Relaxed structures: Ti4InSiC2

In Ti4InSiC2, every In atom was replaced by Mg, Cd or Pb. Each began in the structure of Ti4InSiC2, and the atoms and the lattice relaxed within its symmetry.

Ti4InSiC2 (P-6m2), relaxed in PBEsol (our DFT code):
{"group": "P-6m2", "cell": {"a": 3.068, "c": 13.37}, "sites": [["C", "2h", "1/3", "2/3", 0.2625], ["In", "1e", "2/3", "1/3", 0], ["Si", "1b", 0, 0, 0.5], ["Ti", "2g", 0, 0, 0.18], ["Ti", "2i", "2/3", "1/3", 0.3497]]}

Ti4InSiC2 (P-6m2), relaxed in LDA (GPAW):
{"group": "P-6m2", "cell": {"a": 3.044, "c": 13.24}, "sites": [["C", "2h", "1/3", "2/3", 0.2618], ["In", "1e", "2/3", "1/3", 0], ["Si", "1b", 0, 0, 0.5], ["Ti", "2g", 0, 0, 0.1788], ["Ti", "2i", "2/3", "1/3", 0.3495]]}

Ti4InSiC2 (P-6m2), relaxed in MS1 (VASP):
{"group": "P-6m2", "cell": {"a": 3.098, "c": 13.433}, "sites": [["C", "2h", "1/3", "2/3", 0.2621], ["In", "1e", "2/3", "1/3", 0], ["Si", "1b", 0, 0, 0.5], ["Ti", "2g", 0, 0, 0.179], ["Ti", "2i", "2/3", "1/3", 0.3501]]}

Ti4InSiC2 (P-6m2), relaxed in r2SCAN+SOC (our DFT code):
{"group": "P-6m2", "cell": {"a": 3.093, "c": 13.448}, "sites": [["C", "2h", "1/3", "2/3", 0.2626], ["In", "1e", "2/3", "1/3", 0], ["Si", "1b", 0, 0, 0.5], ["Ti", "2g", 0, 0, 0.1804], ["Ti", "2i", "2/3", "1/3", 0.3501]]}

Ti4InSiC2 (P-6m2), relaxed in HSE12s (our DFT code):
{"group": "P-6m2", "cell": {"a": 3.071, "c": 13.391}, "sites": [["C", "2h", "1/3", "2/3", 0.2629], ["In", "1e", "2/3", "1/3", 0], ["Si", "1b", 0, 0, 0.5], ["Ti", "2g", 0, 0, 0.1814], ["Ti", "2i", "2/3", "1/3", 0.3501]]}

Ti4InSiC2 (P-6m2), relaxed in HSE06 (our DFT code):
{"group": "P-6m2", "cell": {"a": 3.077, "c": 13.403}, "sites": [["C", "2h", "1/3", "2/3", 0.2628], ["In", "1e", "2/3", "1/3", 0], ["Si", "1b", 0, 0, 0.5], ["Ti", "2g", 0, 0, 0.1811], ["Ti", "2i", "2/3", "1/3", 0.35]]}

Ti4MgSiC2 (P-6m2), relaxed in PBEsol (our DFT code):
{"group": "P-6m2", "cell": {"a": 3.048, "c": 13.77}, "sites": [["C", "2h", "1/3", "2/3", 0.2681], ["Mg", "1e", "2/3", "1/3", 0], ["Si", "1b", 0, 0, 0.5], ["Ti", "2g", 0, 0, 0.1876], ["Ti", "2i", "2/3", "1/3", 0.3532]]}

Ti4MgSiC2 (P-6m2), relaxed in LDA (GPAW):
{"group": "P-6m2", "cell": {"a": 3.023, "c": 13.637}, "sites": [["C", "2h", "1/3", "2/3", 0.2674], ["Mg", "1e", "2/3", "1/3", 0], ["Si", "1b", 0, 0, 0.5], ["Ti", "2g", 0, 0, 0.1865], ["Ti", "2i", "2/3", "1/3", 0.353]]}

Ti4MgSiC2 (P-6m2), relaxed in MS1 (VASP):
{"group": "P-6m2", "cell": {"a": 3.08, "c": 13.819}, "sites": [["C", "2h", "1/3", "2/3", 0.2676], ["Mg", "1e", "2/3", "1/3", 0], ["Si", "1b", 0, 0, 0.5], ["Ti", "2g", 0, 0, 0.1862], ["Ti", "2i", "2/3", "1/3", 0.3535]]}

Ti4MgSiC2 (P-6m2), relaxed in r2SCAN+SOC (our DFT code):
{"group": "P-6m2", "cell": {"a": 3.072, "c": 13.843}, "sites": [["C", "2h", "1/3", "2/3", 0.2681], ["Mg", "1e", "2/3", "1/3", 0], ["Si", "1b", 0, 0, 0.5], ["Ti", "2g", 0, 0, 0.1877], ["Ti", "2i", "2/3", "1/3", 0.3535]]}

Ti4MgSiC2 (P-6m2), relaxed in HSE06 (our DFT code):
{"group": "P-6m2", "cell": {"a": 3.054, "c": 13.81}, "sites": [["C", "2h", "1/3", "2/3", 0.2685], ["Mg", "1e", "2/3", "1/3", 0], ["Si", "1b", 0, 0, 0.5], ["Ti", "2g", 0, 0, 0.1888], ["Ti", "2i", "2/3", "1/3", 0.3538]]}

Ti4CdSiC2 (P-6m2), relaxed in PBEsol (our DFT code):
{"group": "P-6m2", "cell": {"a": 3.044, "c": 13.512}, "sites": [["C", "2h", "1/3", "2/3", 0.2636], ["Cd", "1e", "2/3", "1/3", 0], ["Si", "1b", 0, 0, 0.5], ["Ti", "2g", 0, 0, 0.1814], ["Ti", "2i", "2/3", "1/3", 0.3504]]}

Ti4CdSiC2 (P-6m2), relaxed in LDA (GPAW):
{"group": "P-6m2", "cell": {"a": 3.02, "c": 13.369}, "sites": [["C", "2h", "1/3", "2/3", 0.2627], ["Cd", "1e", "2/3", "1/3", 0], ["Si", "1b", 0, 0, 0.5], ["Ti", "2g", 0, 0, 0.1798], ["Ti", "2i", "2/3", "1/3", 0.35]]}

Ti4CdSiC2 (P-6m2), relaxed in MS1 (VASP):
{"group": "P-6m2", "cell": {"a": 3.077, "c": 13.571}, "sites": [["C", "2h", "1/3", "2/3", 0.2635], ["Cd", "1e", "2/3", "1/3", 0], ["Si", "1b", 0, 0, 0.5], ["Ti", "2g", 0, 0, 0.1807], ["Ti", "2i", "2/3", "1/3", 0.3513]]}

Ti4CdSiC2 (P-6m2), relaxed in r2SCAN+SOC (our DFT code):
{"group": "P-6m2", "cell": {"a": 3.07, "c": 13.599}, "sites": [["C", "2h", "1/3", "2/3", 0.264], ["Cd", "1e", "2/3", "1/3", 0], ["Si", "1b", 0, 0, 0.5], ["Ti", "2g", 0, 0, 0.182], ["Ti", "2i", "2/3", "1/3", 0.3509]]}

Ti4CdSiC2 (P-6m2), relaxed in HSE06 (our DFT code):
{"group": "P-6m2", "cell": {"a": 3.053, "c": 13.606}, "sites": [["C", "2h", "1/3", "2/3", 0.265], ["Cd", "1e", "2/3", "1/3", 0], ["Si", "1b", 0, 0, 0.5], ["Ti", "2g", 0, 0, 0.1841], ["Ti", "2i", "2/3", "1/3", 0.3517]]}

Ti4PbSiC2 (P-6m2), relaxed in PBEsol (our DFT code):
{"group": "P-6m2", "cell": {"a": 3.11, "c": 13.25}, "sites": [["C", "2h", "1/3", "2/3", 0.2634], ["Pb", "1e", "2/3", "1/3", 0], ["Si", "1b", 0, 0, 0.5], ["Ti", "2g", 0, 0, 0.1808], ["Ti", "2i", "2/3", "1/3", 0.3507]]}

Ti4PbSiC2 (P-6m2), relaxed in LDA (GPAW):
{"group": "P-6m2", "cell": {"a": 3.086, "c": 13.131}, "sites": [["C", "2h", "1/3", "2/3", 0.2628], ["Pb", "1e", "2/3", "1/3", 0], ["Si", "1b", 0, 0, 0.5], ["Ti", "2g", 0, 0, 0.1797], ["Ti", "2i", "2/3", "1/3", 0.3505]]}

Ti4PbSiC2 (P-6m2), relaxed in MS1 (VASP):
{"group": "P-6m2", "cell": {"a": 3.139, "c": 13.307}, "sites": [["C", "2h", "1/3", "2/3", 0.2627], ["Pb", "1e", "2/3", "1/3", 0], ["Si", "1b", 0, 0, 0.5], ["Ti", "2g", 0, 0, 0.1794], ["Ti", "2i", "2/3", "1/3", 0.3508]]}

Ti4PbSiC2 (P-6m2), relaxed in r2SCAN+SOC (our DFT code):
{"group": "P-6m2", "cell": {"a": 3.139, "c": 13.288}, "sites": [["C", "2h", "1/3", "2/3", 0.2628], ["Pb", "1e", "2/3", "1/3", 0], ["Si", "1b", 0, 0, 0.5], ["Ti", "2g", 0, 0, 0.1807], ["Ti", "2i", "2/3", "1/3", 0.3507]]}

Ti4PbSiC2 (P-6m2), relaxed in HSE12s (our DFT code):
{"group": "P-6m2", "cell": {"a": 3.111, "c": 13.259}, "sites": [["C", "2h", "1/3", "2/3", 0.2631], ["Pb", "1e", "2/3", "1/3", 0], ["Si", "1b", 0, 0, 0.5], ["Ti", "2g", 0, 0, 0.181], ["Ti", "2i", "2/3", "1/3", 0.3499]]}

Ti4PbSiC2 (P-6m2), relaxed in HSE06 (our DFT code):
{"group": "P-6m2", "cell": {"a": 3.116, "c": 13.278}, "sites": [["C", "2h", "1/3", "2/3", 0.2631], ["Pb", "1e", "2/3", "1/3", 0], ["Si", "1b", 0, 0, 0.5], ["Ti", "2g", 0, 0, 0.1809], ["Ti", "2i", "2/3", "1/3", 0.35]]}

Ti4CdSiC2 (P-6m2), held on the lattice of Ti4InSiC2, relaxed in r2SCAN (our DFT code):
{"group": "P-6m2", "cell": {"a": 3.093, "c": 13.45}, "sites": [["C", "2h", "1/3", "2/3", 0.2637], ["Cd", "1e", "2/3", "1/3", 0], ["Si", "1b", 0, 0, 0.5], ["Ti", "2g", 0, 0, 0.1816], ["Ti", "2i", "2/3", "1/3", 0.3509]]}

Ti4CdSiC2 (P-6m2), held on the lattice of Ti4InSiC2, relaxed in PBEsol (our DFT code):
{"group": "P-6m2", "cell": {"a": 3.068, "c": 13.37}, "sites": [["C", "2h", "1/3", "2/3", 0.2633], ["Cd", "1e", "2/3", "1/3", 0], ["Si", "1b", 0, 0, 0.5], ["Ti", "2g", 0, 0, 0.181], ["Ti", "2i", "2/3", "1/3", 0.3503]]}

Ti4CdSiC2 (P-6m2), held on the lattice of Ti4InSiC2, relaxed in LDA (GPAW):
{"group": "P-6m2", "cell": {"a": 3.044, "c": 13.241}, "sites": [["C", "2h", "1/3", "2/3", 0.2625], ["Cd", "1e", "2/3", "1/3", 0], ["Si", "1b", 0, 0, 0.5], ["Ti", "2g", 0, 0, 0.1795], ["Ti", "2i", "2/3", "1/3", 0.3499]]}

Ti4CdSiC2 (P-6m2), held on the lattice of Ti4InSiC2, relaxed in MS1 (VASP):
{"group": "P-6m2", "cell": {"a": 3.098, "c": 13.433}, "sites": [["C", "2h", "1/3", "2/3", 0.2632], ["Cd", "1e", "2/3", "1/3", 0], ["Si", "1b", 0, 0, 0.5], ["Ti", "2g", 0, 0, 0.1803], ["Ti", "2i", "2/3", "1/3", 0.3512]]}

Ti4CdSiC2 (P-6m2), held on the lattice of Ti4InSiC2, relaxed in r2SCAN+SOC (our DFT code):
{"group": "P-6m2", "cell": {"a": 3.093, "c": 13.447}, "sites": [["C", "2h", "1/3", "2/3", 0.2637], ["Cd", "1e", "2/3", "1/3", 0], ["Si", "1b", 0, 0, 0.5], ["Ti", "2g", 0, 0, 0.1816], ["Ti", "2i", "2/3", "1/3", 0.3509]]}

Ti4CdSiC2 (P-6m2), held on the lattice of Ti4InSiC2, relaxed in HSE06 (our DFT code):
{"group": "P-6m2", "cell": {"a": 3.077, "c": 13.403}, "sites": [["C", "2h", "1/3", "2/3", 0.2644], ["Cd", "1e", "2/3", "1/3", 0], ["Si", "1b", 0, 0, 0.5], ["Ti", "2g", 0, 0, 0.183], ["Ti", "2i", "2/3", "1/3", 0.3516]]}
